Relaxed structures: NaAgF2

One point defect at a time was put into NaAgF2: F vacancy; Ag vacancy; Na-on-Ag antisite. The perfect cell has 32 atoms. Its lattice was held, and the atoms relaxed.

NaAgF2 (P63/mmc), relaxed in PBEsol (VASP):
{"group": "P6_3/mmc", "cell": {"a": 3.224, "c": 11.692}, "sites": [["Ag", "2d", "1/3", "2/3", 0.75], ["F", "4f", "1/3", "2/3", 0.1116], ["Na", "2a", 0, 0, 0]]}

A neutral F vacancy in NaAgF2 (P63/mmc), 32-atom cell, relaxed in PBEsol (VASP):
{"group": "P3m1", "cell": {"a": 6.448, "c": 11.692}, "sites": [["Ag", "1a", 0, 0, 0.2499], ["Ag", "1c", "2/3", "1/3", 0.7529], ["Ag", "3d", 0.0127, 0.5064, 0.2503], ["Ag", "3d", 0.1465, 0.2929, 0.7439], ["F", "1a", 0, 0, 0.9016], ["F", "1c", "2/3", "1/3", 0.1157], ["F", "1c", "2/3", "1/3", 0.3838], ["F", "3d", 0.0053, 0.5026, 0.8821], ["F", "3d", 0.0061, 0.503, 0.6135], ["F", "3d", 0.1624, 0.3249, 0.3962], ["F", "3d", 0.1676, 0.3351, 0.1115], ["Na", "1b", "1/3", "2/3", 0.5013], ["Na", "1b", "1/3", "2/3", 0.9938], ["Na", "3d", 0.3392, 0.1696, 0.9996], ["Na", "3d", 0.3472, 0.1736, 0.4994]]}

A neutral Ag vacancy in NaAgF2 (P63/mmc), 32-atom cell, spin-polarized, relaxed in PBEsol (VASP):
31
Lattice="6.4477 0 0 -3.2239 5.5839 0 0 0 11.6918" pbc="T T T"
Na 1.629 2.842 0.032
Na 4.793 2.838 0.02
Na -0.011 0.113 0.175
F -0.018 3.804 1.236
F 1.756 1.001 1.374
F 4.661 0.999 1.379
F 3.22 3.803 1.37
Ag 3.202 1.146 2.934
Ag -1.541 4.175 2.934
Ag 1.525 4.256 2.934
F 1.756 1.001 4.494
F 4.661 0.999 4.49
F 3.22 3.803 4.498
F -0.018 3.804 4.632
Na -0.011 0.113 5.693
Na 1.629 2.842 5.836
Na 4.793 2.838 5.848
Na 3.208 0.033 5.951
F -0.012 1.916 7.102
F 1.634 4.716 7.148
F 3.21 1.908 7.203
F -1.658 4.713 7.157
Ag 1.538 0.985 8.78
Ag 4.883 0.982 8.78
Ag -0.008 3.76 8.78
Ag 3.205 3.801 8.78
F 3.21 1.908 10.358
F -1.658 4.713 10.403
F 1.634 4.716 10.412
F -0.012 1.916 10.458
Na 3.208 0.033 11.609

A neutral Na-on-Ag antisite in NaAgF2 (P63/mmc), 32-atom cell, relaxed in PBEsol (VASP):
{"group": "P-6m2", "cell": {"a": 6.448, "c": 11.692}, "sites": [["Ag", "1f", "2/3", "1/3", 0.5], ["Ag", "3j", 0.0026, 0.5013, 0], ["Ag", "3k", 0.1683, 0.3365, 0.5], ["F", "2g", 0, 0, 0.3624], ["F", "2i", "2/3", "1/3", 0.1379], ["F", "6n", 0.0014, 0.5007, 0.3599], ["F", "6n", 0.1617, 0.3233, 0.1326], ["Na", "1a", 0, 0, 0], ["Na", "2h", "1/3", "2/3", 0.2437], ["Na", "6n", 0.3322, 0.1661, 0.2491]]}
